Relaxed structures: CdZn3O4

Biaxial strain was applied to CdZn3O4 in the (11-20) plane. Positive strain is tensile. Indices refer to the conventional cell of the ordered crystal (R3m). The atoms and the rest of the lattice relaxed, so that the only stress is the imposed one.

CdZn3O4 (R3m), relaxed in HSE06:
{"group": "R3m", "cell": {"a": 3.299, "c": 32.908}, "sites": [["Cd", "3a", 0, 0, 0.9984], ["O", "3a", 0, 0, 0.1858], ["O", "3a", 0, 0, 0.44], ["O", "3a", 0, 0, 0.6947], ["O", "3a", 0, 0, 0.9317], ["Zn", "3a", 0, 0, 0.2456], ["Zn", "3a", 0, 0, 0.4998], ["Zn", "3a", 0, 0, 0.754]]}

CdZn3O4 (R3m), relaxed in r2SCAN+D3(BJ)-ATM:
{"group": "R3m", "cell": {"a": 3.273, "c": 32.85}, "sites": [["Cd", "3a", 0, 0, 0.9979], ["O", "3a", 0, 0, 0.1857], ["O", "3a", 0, 0, 0.4403], ["O", "3a", 0, 0, 0.6954], ["O", "3a", 0, 0, 0.9312], ["Zn", "3a", 0, 0, 0.2453], ["Zn", "3a", 0, 0, 0.4998], ["Zn", "3a", 0, 0, 0.7543]]}

CdZn3O4 (R3m), -0.8% biaxial strain in the (11-20) plane, relaxed in HSE06:
{"group": "Cm", "cell": {"a": 5.669, "b": 3.326, "c": 11.045, "beta": 99.85}, "sites": [["Cd", "2a", 0.003, 0, 0.9955], ["O", "2a", 0.1837, 0, 0.5569], ["O", "2a", 0.1957, 0.5, 0.0839], ["O", "2a", 0.4275, 0.5, 0.7945], ["O", "2a", 0.4397, 0, 0.3196], ["Zn", "2a", 0.0001, 0.5, 0.4997], ["Zn", "2a", 0.244, 0, 0.7372], ["Zn", "2a", 0.2563, 0.5, 0.2627]]}

CdZn3O4 (R3m), -0.8% biaxial strain in the (11-20) plane, relaxed in PBEsol:
{"group": "Cm", "cell": {"a": 5.629, "b": 3.306, "c": 11.021, "beta": 99.8}, "sites": [["Cd", "2a", 0.0037, 0, 0.9941], ["O", "2a", 0.1831, 0, 0.5568], ["O", "2a", 0.1971, 0.5, 0.0856], ["O", "2a", 0.426, 0.5, 0.7933], ["O", "2a", 0.4399, 0, 0.3201], ["Zn", "2a", 0.0001, 0.5, 0.4999], ["Zn", "2a", 0.2432, 0, 0.7368], ["Zn", "2a", 0.2569, 0.5, 0.2634]]}

CdZn3O4 (R3m), -0.8% biaxial strain in the (11-20) plane, relaxed in r2SCAN:
{"group": "Cm", "cell": {"a": 5.639, "b": 3.312, "c": 11.043, "beta": 99.8}, "sites": [["Cd", "2a", 0.0042, 0, 0.9944], ["O", "2a", 0.183, 0, 0.5567], ["O", "2a", 0.1976, 0.5, 0.0859], ["O", "2a", 0.4256, 0.5, 0.7931], ["O", "2a", 0.44, 0, 0.3202], ["Zn", "2a", 0.2427, 0, 0.7364], ["Zn", "2a", 0.2571, 0.5, 0.2635], ["Zn", "2a", 0.4999, 0, 0.4998]]}

CdZn3O4 (R3m), -0.8% biaxial strain in the (11-20) plane, relaxed in r2SCAN+D3(BJ)-ATM:
{"group": "Cm", "cell": {"a": 5.624, "b": 3.303, "c": 11.023, "beta": 99.79}, "sites": [["Cd", "2a", 0.0045, 0, 0.9941], ["O", "2a", 0.1828, 0, 0.5567], ["O", "2a", 0.1979, 0.5, 0.086], ["O", "2a", 0.4252, 0.5, 0.7931], ["O", "2a", 0.4401, 0, 0.3203], ["Zn", "2a", 0.2424, 0, 0.7363], ["Zn", "2a", 0.2572, 0.5, 0.2636], ["Zn", "2a", 0.4999, 0, 0.4998]]}

CdZn3O4 (R3m), -1.6% biaxial strain in the (11-20) plane, relaxed in HSE06:
{"group": "Cm", "cell": {"a": 5.623, "b": 3.355, "c": 10.956, "beta": 99.85}, "sites": [["Cd", "2a", 0.0084, 0, 0.9958], ["O", "2a", 0.1812, 0, 0.5564], ["O", "2a", 0.1973, 0.5, 0.0835], ["O", "2a", 0.4225, 0.5, 0.7939], ["O", "2a", 0.4395, 0, 0.3191], ["Zn", "2a", 0.0004, 0.5, 0.5003], ["Zn", "2a", 0.2417, 0, 0.7376], ["Zn", "2a", 0.2589, 0.5, 0.2633]]}

CdZn3O4 (R3m), -1.6% biaxial strain in the (11-20) plane, relaxed in PBEsol:
{"group": "Cm", "cell": {"a": 5.584, "b": 3.337, "c": 10.932, "beta": 99.8}, "sites": [["Cd", "2a", 0.0112, 0, 0.9943], ["O", "2a", 0.1799, 0, 0.5562], ["O", "2a", 0.2002, 0.5, 0.0852], ["O", "2a", 0.4192, 0.5, 0.7927], ["O", "2a", 0.4398, 0, 0.3196], ["Zn", "2a", 0.2397, 0, 0.7374], ["Zn", "2a", 0.26, 0.5, 0.264], ["Zn", "2a", 0.5, 0, 0.5005]]}

CdZn3O4 (R3m), -1.6% biaxial strain in the (11-20) plane, relaxed in r2SCAN:
{"group": "Cm", "cell": {"a": 5.593, "b": 3.343, "c": 10.954, "beta": 99.8}, "sites": [["Cd", "2a", 0.0118, 0, 0.9946], ["O", "2a", 0.1797, 0, 0.5561], ["O", "2a", 0.2008, 0.5, 0.0855], ["O", "2a", 0.4186, 0.5, 0.7926], ["O", "2a", 0.4401, 0, 0.3198], ["Zn", "2a", 0.239, 0, 0.7369], ["Zn", "2a", 0.2603, 0.5, 0.2642], ["Zn", "2a", 0.4998, 0, 0.5004]]}

CdZn3O4 (R3m), -1.6% biaxial strain in the (11-20) plane, relaxed in r2SCAN+D3(BJ)-ATM:
{"group": "Cm", "cell": {"a": 5.578, "b": 3.335, "c": 10.934, "beta": 99.79}, "sites": [["Cd", "2a", 0.0125, 0, 0.9944], ["O", "2a", 0.1795, 0, 0.5561], ["O", "2a", 0.2014, 0.5, 0.0856], ["O", "2a", 0.4178, 0.5, 0.7925], ["O", "2a", 0.4402, 0, 0.3198], ["Zn", "2a", 0.2384, 0, 0.7368], ["Zn", "2a", 0.2605, 0.5, 0.2643], ["Zn", "2a", 0.4997, 0, 0.5004]]}

CdZn3O4 (R3m), -2.4% biaxial strain in the (11-20) plane, relaxed in HSE06:
{"group": "Cm", "cell": {"a": 5.577, "b": 3.384, "c": 10.866, "beta": 99.85}, "sites": [["Cd", "2a", 0.015, 0, 0.9962], ["O", "2a", 0.1783, 0, 0.5559], ["O", "2a", 0.1997, 0.5, 0.0831], ["O", "2a", 0.4164, 0.5, 0.7934], ["O", "2a", 0.4395, 0, 0.3186], ["Zn", "2a", 0.0004, 0.5, 0.5008], ["Zn", "2a", 0.2387, 0, 0.7381], ["Zn", "2a", 0.2619, 0.5, 0.2639]]}

CdZn3O4 (R3m), -2.4% biaxial strain in the (11-20) plane, relaxed in PBEsol:
{"group": "Cm", "cell": {"a": 5.539, "b": 3.369, "c": 10.843, "beta": 99.8}, "sites": [["Cd", "2a", 0.0199, 0, 0.9946], ["O", "2a", 0.1763, 0, 0.5557], ["O", "2a", 0.2042, 0.5, 0.0847], ["O", "2a", 0.4114, 0.5, 0.7923], ["O", "2a", 0.4398, 0, 0.319], ["Zn", "2a", 0.2354, 0, 0.738], ["Zn", "2a", 0.2634, 0.5, 0.2647], ["Zn", "2a", 0.4997, 0, 0.5011]]}

CdZn3O4 (R3m), -2.4% biaxial strain in the (11-20) plane, relaxed in r2SCAN:
{"group": "Cm", "cell": {"a": 5.548, "b": 3.375, "c": 10.864, "beta": 99.8}, "sites": [["Cd", "2a", 0.0209, 0, 0.9949], ["O", "2a", 0.176, 0, 0.5556], ["O", "2a", 0.2052, 0.5, 0.085], ["O", "2a", 0.4104, 0.5, 0.7921], ["O", "2a", 0.4403, 0, 0.3192], ["Zn", "2a", 0.2342, 0, 0.7375], ["Zn", "2a", 0.2638, 0.5, 0.2648], ["Zn", "2a", 0.4993, 0, 0.501]]}

CdZn3O4 (R3m), -2.4% biaxial strain in the (11-20) plane, relaxed in r2SCAN+D3(BJ)-ATM:
{"group": "Cm", "cell": {"a": 5.533, "b": 3.367, "c": 10.845, "beta": 99.79}, "sites": [["Cd", "2a", 0.0228, 0, 0.9946], ["O", "2a", 0.1753, 0, 0.5556], ["O", "2a", 0.2069, 0.5, 0.0851], ["O", "2a", 0.4086, 0.5, 0.7921], ["O", "2a", 0.4405, 0, 0.3192], ["Zn", "2a", 0.2327, 0, 0.7375], ["Zn", "2a", 0.2643, 0.5, 0.2649], ["Zn", "2a", 0.4988, 0, 0.501]]}

CdZn3O4 (R3m), -2.4% biaxial strain in the (11-20) plane, other dimensions held, relaxed in HSE06:
{"group": "Cm", "cell": {"a": 5.577, "b": 3.299, "c": 10.866, "beta": 99.85}, "sites": [["Cd", "2a", 0.009, 0, 0.9948], ["O", "2a", 0.1814, 0, 0.5564], ["O", "2a", 0.1999, 0.5, 0.0842], ["O", "2a", 0.4214, 0.5, 0.7936], ["O", "2a", 0.44, 0, 0.3194], ["Zn", "2a", 0.2399, 0, 0.7374], ["Zn", "2a", 0.2586, 0.5, 0.2637], ["Zn", "2a", 0.4998, 0, 0.5004]]}

CdZn3O4 (R3m), -2.4% biaxial strain in the (11-20) plane, other dimensions held, relaxed in PBEsol:
{"group": "Cm", "cell": {"a": 5.539, "b": 3.276, "c": 10.843, "beta": 99.8}, "sites": [["Cd", "2a", 0.0133, 0, 0.9931], ["O", "2a", 0.1796, 0, 0.5563], ["O", "2a", 0.2046, 0.5, 0.086], ["O", "2a", 0.4173, 0.5, 0.7925], ["O", "2a", 0.4406, 0, 0.32], ["Zn", "2a", 0.2366, 0, 0.7371], ["Zn", "2a", 0.2595, 0.5, 0.2644], ["Zn", "2a", 0.4984, 0, 0.5006]]}

CdZn3O4 (R3m), -2.4% biaxial strain in the (11-20) plane, other dimensions held, relaxed in r2SCAN:
{"group": "Cm", "cell": {"a": 5.548, "b": 3.282, "c": 10.864, "beta": 99.8}, "sites": [["Cd", "2a", 0.0145, 0, 0.9934], ["O", "2a", 0.1794, 0, 0.5562], ["O", "2a", 0.2058, 0.5, 0.0862], ["O", "2a", 0.4163, 0.5, 0.7924], ["O", "2a", 0.4409, 0, 0.3201], ["Zn", "2a", 0.2355, 0, 0.7367], ["Zn", "2a", 0.2596, 0.5, 0.2645], ["Zn", "2a", 0.4981, 0, 0.5004]]}

CdZn3O4 (R3m), -2.4% biaxial strain in the (11-20) plane, other dimensions held, relaxed in r2SCAN+D3(BJ)-ATM:
{"group": "Cm", "cell": {"a": 5.533, "b": 3.273, "c": 10.845, "beta": 99.79}, "sites": [["Cd", "2a", 0.0175, 0, 0.9931], ["O", "2a", 0.1788, 0, 0.5563], ["O", "2a", 0.2086, 0.5, 0.0864], ["O", "2a", 0.4137, 0.5, 0.7924], ["O", "2a", 0.4411, 0, 0.3202], ["Zn", "2a", 0.233, 0, 0.7366], ["Zn", "2a", 0.2598, 0.5, 0.2646], ["Zn", "2a", 0.4975, 0, 0.5004]]}
